Relaxed structures: Cd2Sn2P3Sb

In Cd2Sn2P3Sb, one Sn atom in 8 was replaced by Pb or Bi. All runs used one cell of 32 atoms, in which the atoms and the lattice relaxed.

Cd2Sn2P3Sb (C2), relaxed in r2SCAN+D3(BJ) (our DFT code):
{"group": "C2", "cell": {"a": 13.243, "b": 6.032, "c": 6.095, "beta": 116.7}, "sites": [["Cd", "4c", 0.1358, 0.0011, 0.8631], ["P", "2b", 0, 0.7676, 0.5], ["P", "4c", 0.2495, 0.775, 0.261], ["Sb", "2a", 0, 0.2617, 0], ["Sn", "4c", 0.1287, 0.5342, 0.3908]]}

Cd2Sn2P3Sb (C2), relaxed in HSEsol (our DFT code):
{"group": "C2", "cell": {"a": 13.181, "b": 5.997, "c": 6.057, "beta": 116.64}, "sites": [["Cd", "4c", 0.1351, 0.0014, 0.8632], ["P", "2b", 0, 0.7674, 0.5], ["P", "4c", 0.2495, 0.7745, 0.2606], ["Sb", "2a", 0, 0.2627, 0], ["Sn", "4c", 0.1289, 0.5339, 0.3913]]}

Cd2Sn2P3Sb (C2), relaxed in LDA (CP2K):
{"group": "C2", "cell": {"a": 13.114, "b": 5.967, "c": 6.02, "beta": 116.64}, "sites": [["Cd", "4c", 0.1347, 0.002, 0.8636], ["P", "2b", 0, 0.7681, 0.5], ["P", "4c", 0.2496, 0.7744, 0.2594], ["Sb", "2a", 0, 0.2615, 0], ["Sn", "4c", 0.1287, 0.5337, 0.3907]]}

Pb substituting for Sn in Cd2Sn2P3Sb (C2), 1 in 8, relaxed in r2SCAN (our DFT code):
32
Lattice="-2.7523 6.072 5.481 -2.7502 -6.0766 5.4871 13.3638 -0.0023 -0.0051" pbc="T T T"
Cd 11.206 -0.002 0.74
P 2.614 -1.368 1.45
Pb 7.317 0.198 2.123
P 11.983 -1.433 2.732
P 5.235 1.666 2.754
Sn 9.978 -2.856 3.348
Sn 9.985 3.26 3.328
Sn 3.258 0.216 3.355
P 1.326 -4.402 4.048
P 8.028 -1.414 4.101
P 1.282 1.666 4.056
Cd 6.126 -3.037 4.732
Cd -0.602 0.008 4.717
Cd 6.132 3.039 4.736
Sb 3.898 4.582 5.413
Sb -2.721 -4.491 5.495
Sb 3.934 -1.448 5.477
Sb 10.598 1.604 5.472
Cd 1.732 -3.012 6.226
Cd 8.436 0.002 6.249
Cd 1.722 3.031 6.242
P 6.62 -4.378 6.897
P -0.156 -1.361 6.895
P 6.547 1.657 6.915
Sn -2.108 -2.829 7.634
Sn 4.573 0.199 7.622
Sn -2.107 3.239 7.626
P -4.107 -1.401 8.246
P 2.556 1.615 8.224
Sn 0.528 0.204 8.797
P 5.251 -1.374 9.526
Cd -3.283 0.003 10.236

Pb substituting for Sn in Cd2Sn2P3Sb (C2), 1 in 8, relaxed in PBEsol (our DFT code):
32
Lattice="-2.7341 6.0274 5.4421 -2.7356 -6.0321 5.4465 13.2972 0.0017 0.0016" pbc="T T T"
Cd 11.141 -0.001 0.74
P 2.609 -1.354 1.422
Pb 7.281 0.201 2.11
P 11.922 -1.396 2.718
P 5.212 1.677 2.738
Sn 9.93 -2.83 3.331
Sn 3.247 0.217 3.335
Sn 9.94 3.24 3.311
P 1.312 -4.367 4.041
P 1.271 1.656 4.048
P 7.979 -1.397 4.093
Cd 6.106 -3.015 4.697
Cd -0.586 0.006 4.68
Cd 6.114 3.018 4.703
Sb 3.918 -1.462 5.441
Sb 10.548 1.57 5.441
Sb 3.883 4.526 5.38
Sb -2.707 -4.484 5.457
Cd 1.718 -2.99 6.186
Cd 8.388 0.003 6.212
Cd 1.71 3.01 6.202
P 6.595 -4.343 6.833
P -0.143 -1.348 6.828
P 6.526 1.65 6.852
Sn -2.094 -2.805 7.577
Sn 4.553 0.202 7.568
Sn -2.094 3.218 7.57
P -4.083 -1.369 8.187
P 2.547 1.627 8.168
Sn 0.532 0.206 8.738
P 5.22 -1.361 9.48
Cd -3.254 0.003 10.159

Pb substituting for Sn in Cd2Sn2P3Sb (C2), 1 in 8, relaxed in HSEsol (our DFT code):
32
Lattice="-2.7182 6.0031 5.4173 -2.7171 -6.0075 5.4227 13.2253 -0.0012 0.0074" pbc="T T T"
Cd 11.093 0.001 0.74
P 2.591 -1.355 1.431
Pb 7.244 0.195 2.109
P 11.861 -1.411 2.712
P 5.193 1.647 2.727
Sn 9.876 -2.821 3.317
Sn 3.231 0.212 3.317
Sn 9.882 3.221 3.299
P 1.312 -4.355 4.008
P 1.274 1.644 4.014
P 7.941 -1.393 4.06
Cd 6.059 -3.001 4.686
Cd -0.593 0.008 4.667
Cd 6.069 3.007 4.692
Sb -2.691 -4.436 5.43
Sb 3.898 -1.428 5.42
Sb 10.495 1.588 5.423
Sb 3.866 4.536 5.362
Cd 1.726 -2.978 6.156
Cd 8.36 0.004 6.182
Cd 1.717 2.998 6.17
P 6.549 -4.335 6.824
P -0.143 -1.349 6.817
P 6.488 1.637 6.841
Sn -2.078 -2.798 7.548
Sn 4.534 0.196 7.543
Sn -2.077 3.202 7.542
P -4.059 -1.385 8.148
P 2.538 1.6 8.134
Sn 0.532 0.202 8.699
P 5.203 -1.36 9.428
Cd -3.25 0.004 10.119

Pb substituting for Sn in Cd2Sn2P3Sb (C2), 1 in 8, relaxed in HSE06 (our DFT code):
32
Lattice="-2.7452 6.0667 5.4778 -2.7436 -6.0716 5.484 13.3478 -0.0018 0.0036" pbc="T T T"
Cd 11.199 0.002 0.747
P 2.609 -1.369 1.455
Pb 7.312 0.194 2.13
P 11.97 -1.439 2.739
P 5.239 1.652 2.755
Sn 9.971 3.254 3.332
Sn 9.965 -2.854 3.35
Sn 3.258 0.213 3.352
P 1.328 -4.401 4.043
P 1.289 1.662 4.049
P 8.02 -1.409 4.095
Cd 6.113 -3.032 4.736
Cd -0.602 0.008 4.717
Cd 6.12 3.039 4.739
Sb 3.899 4.595 5.418
Sb -2.717 -4.473 5.492
Sb 3.932 -1.433 5.478
Sb 10.591 1.615 5.479
Cd 1.743 -3.01 6.226
Cd 1.733 3.029 6.24
Cd 8.438 0.005 6.25
P 6.604 -4.379 6.908
P -0.152 -1.363 6.901
P 6.54 1.655 6.924
Sn -2.098 -2.829 7.634
Sn 4.576 0.197 7.626
Sn -2.097 3.235 7.626
P -4.099 -1.411 8.239
P 2.559 1.606 8.224
Sn 0.532 0.204 8.793
P 5.254 -1.374 9.523
Cd -3.285 0.004 10.23

Pb substituting for Sn in Cd2Sn2P3Sb (C2), 1 in 8, relaxed in LDA (CP2K):
32
Lattice="-2.7046 5.972 5.3861 -2.7036 -5.9748 5.3898 13.1502 -0.0011 0.0028" pbc="T T T"
Cd 11.03 0.003 0.732
P 2.579 -1.346 1.411
Pb 7.205 0.195 2.092
P 11.794 -1.398 2.693
P 5.171 1.633 2.706
Sn 9.817 -2.803 3.295
Sn 3.216 0.207 3.298
Sn 9.823 3.2 3.28
P 1.299 -4.33 3.99
P 7.888 -1.379 4.032
P 1.268 1.638 3.995
Cd -0.59 0.013 4.642
Cd 6.017 -2.978 4.654
Cd 6.022 2.997 4.659
Sb 3.848 4.512 5.343
Sb -2.684 -4.422 5.396
Sb 3.874 -1.43 5.387
Sb 10.435 1.568 5.386
Cd 1.722 -2.961 6.119
Cd 8.312 0.009 6.14
Cd 1.715 2.989 6.131
P 6.507 -4.313 6.774
P -0.138 -1.341 6.772
P 6.452 1.632 6.79
Sn -2.069 -2.784 7.496
Sn 4.505 0.196 7.491
Sn -2.069 3.185 7.491
P -4.042 -1.376 8.097
P 2.519 1.595 8.084
Sn 0.526 0.199 8.656
P 5.165 -1.351 9.375
Cd -3.244 0.011 10.055

Bi substituting for Sn in Cd2Sn2P3Sb (C2), 1 in 8, relaxed in r2SCAN (our DFT code):
32
Lattice="-2.766 6.0739 5.4593 -2.7576 -6.1061 5.4991 13.4254 -0.0093 0" pbc="T T T"
Cd 11.283 -0.024 0.738
P 2.625 -1.387 1.464
Bi 7.384 0.254 2.195
P 12.03 -1.471 2.739
P 5.174 1.711 2.768
Sn 10.055 3.277 3.299
Sn 10.046 -2.928 3.367
Sn 3.233 0.219 3.366
P 1.342 -4.42 4.05
P 8.083 -1.519 4.143
P 1.25 1.662 4.063
Cd 6.13 -3.072 4.698
Cd -0.632 -0.003 4.714
Cd 6.155 3.046 4.748
Sb 10.621 1.591 5.441
Sb 3.919 4.602 5.415
Sb -2.693 -4.547 5.513
Sb 3.948 -1.472 5.461
Cd 1.723 -3.01 6.219
Cd 8.485 -0.043 6.249
Cd 1.735 3.03 6.234
P 6.727 -4.356 6.843
P -0.174 -1.374 6.891
P 6.583 1.613 6.897
Sn -2.115 -2.858 7.641
Sn 4.604 0.162 7.611
Sn -2.121 3.219 7.601
P 2.571 1.572 8.188
P -4.098 -1.407 8.256
Sn 0.534 0.183 8.788
P 5.284 -1.419 9.513
Cd -3.255 -0.025 10.249

Bi substituting for Sn in Cd2Sn2P3Sb (C2), 1 in 8, relaxed in PBEsol (our DFT code):
32
Lattice="-2.7436 6.0255 5.4186 -2.7394 -6.0578 5.4564 13.353 -0.0046 0.0133" pbc="T T T"
Cd 11.209 -0.022 0.748
P 2.619 -1.369 1.437
Bi 7.342 0.248 2.171
P 11.967 -1.431 2.732
P 5.163 1.718 2.757
Sn 3.227 0.219 3.348
Sn 10.007 3.253 3.291
Sn 9.992 -2.892 3.355
P 1.328 -4.381 4.044
P 8.027 -1.488 4.134
P 1.245 1.653 4.053
Cd 6.108 -3.046 4.665
Cd -0.607 -0.005 4.677
Cd 6.148 3.02 4.719
Sb 3.932 -1.485 5.427
Sb 10.574 1.555 5.415
Sb 3.905 4.529 5.37
Sb -2.684 -4.531 5.471
Cd 1.713 -2.989 6.184
Cd 8.437 -0.036 6.217
Cd 1.722 3.007 6.196
P 6.696 -4.321 6.786
P -0.158 -1.36 6.823
P 6.564 1.609 6.84
Sn -2.103 3.195 7.544
Sn -2.098 -2.832 7.582
Sn 4.585 0.165 7.559
P 2.564 1.582 8.132
P -4.071 -1.375 8.192
Sn 0.54 0.184 8.73
P 5.259 -1.401 9.469
Cd -3.226 -0.023 10.169

Bi substituting for Sn in Cd2Sn2P3Sb (C2), 1 in 8, relaxed in r2SCAN+D3(BJ) (our DFT code):
32
Lattice="-2.7532 6.0393 5.4296 -2.744 -6.0723 5.4706 13.3549 -0.0103 -0.0031" pbc="T T T"
Cd 11.219 -0.028 0.732
P 2.612 -1.379 1.457
Bi 7.344 0.259 2.185
P 11.966 -1.463 2.722
P 5.141 1.71 2.755
Sn 9.994 -2.915 3.349
Sn 10.003 3.258 3.278
Sn 3.214 0.219 3.351
P 1.337 -4.394 4.029
P 1.24 1.655 4.043
P 8.039 -1.511 4.118
Cd 6.097 -3.056 4.664
Cd -0.627 -0.003 4.689
Cd 6.128 3.028 4.724
Sb 3.926 -1.472 5.429
Sb 10.561 1.575 5.406
Sb 3.9 4.572 5.389
Sb -2.679 -4.531 5.485
Cd 1.706 -2.992 6.185
Cd 8.434 -0.047 6.213
Cd 1.723 3.015 6.199
P 6.692 -4.332 6.799
P -0.177 -1.365 6.852
P 6.548 1.602 6.856
Sn -2.107 -2.843 7.598
Sn 4.578 0.157 7.566
Sn -2.113 3.199 7.557
P 2.555 1.561 8.137
P -4.077 -1.395 8.214
Sn 0.531 0.18 8.744
P 5.254 -1.413 9.46
Cd -3.23 -0.027 10.197

Bi substituting for Sn in Cd2Sn2P3Sb (C2), 1 in 8, relaxed in HSE06 (our DFT code):
32
Lattice="-2.7604 6.0684 5.4553 -2.7515 -6.1007 5.4955 13.4144 -0.0099 0.0088" pbc="T T T"
Cd 11.282 -0.02 0.744
P 2.621 -1.387 1.472
Bi 7.383 0.248 2.198
P 12.021 -1.479 2.745
P 5.178 1.694 2.765
Sn 10.045 3.273 3.303
Sn 10.038 -2.929 3.372
Sn 3.232 0.218 3.363
P 1.348 -4.417 4.045
P 8.081 -1.518 4.138
P 1.256 1.659 4.056
Cd 6.121 -3.065 4.705
Cd -0.638 -0.001 4.711
Cd 6.145 3.041 4.748
Sb 10.615 1.602 5.447
Sb 3.919 4.609 5.414
Sb -2.685 -4.531 5.51
Sb 3.947 -1.457 5.462
Cd 1.732 -3.005 6.22
Cd 1.745 3.026 6.233
Cd 8.488 -0.044 6.251
P 6.721 -4.354 6.852
P -0.174 -1.374 6.893
P 6.579 1.61 6.906
Sn -2.106 -2.857 7.64
Sn 4.606 0.16 7.614
Sn -2.113 3.215 7.599
P -4.09 -1.415 8.25
P 2.574 1.563 8.19
Sn 0.537 0.181 8.783
P 5.288 -1.418 9.507
Cd -3.251 -0.025 10.243

Bi substituting for Sn in Cd2Sn2P3Sb (C2), 1 in 8, relaxed in LDA (CP2K):
32
Lattice="-2.7183 5.9782 5.3688 -2.7126 -6.011 5.4078 13.2217 -0.0063 0.0108" pbc="T T T"
Cd 11.121 -0.021 0.735
P 2.59 -1.365 1.434
Bi 7.275 0.245 2.155
P 11.848 -1.439 2.707
P 5.099 1.694 2.729
Sn 9.893 -2.88 3.326
Sn 3.189 0.213 3.317
Sn 9.908 3.224 3.255
P 1.317 -4.352 3.997
P 1.232 1.635 4.008
P 7.954 -1.492 4.097
Cd 6.021 -3.014 4.624
Cd -0.625 0.001 4.641
Cd 6.066 3.002 4.681
Sb 3.864 4.511 5.319
Sb -2.655 -4.483 5.423
Sb 3.891 -1.454 5.379
Sb 10.467 1.56 5.361
Cd 1.713 -2.958 6.116
Cd 1.723 2.989 6.133
Cd 8.374 -0.031 6.155
P 6.639 -4.284 6.722
P -0.161 -1.355 6.769
P 6.496 1.589 6.784
Sn -2.077 -2.816 7.513
Sn 4.541 0.159 7.49
Sn -2.084 3.165 7.474
P -4.028 -1.38 8.12
P 2.536 1.552 8.055
Sn 0.531 0.177 8.648
P 5.208 -1.397 9.373
Cd -3.211 -0.019 10.084
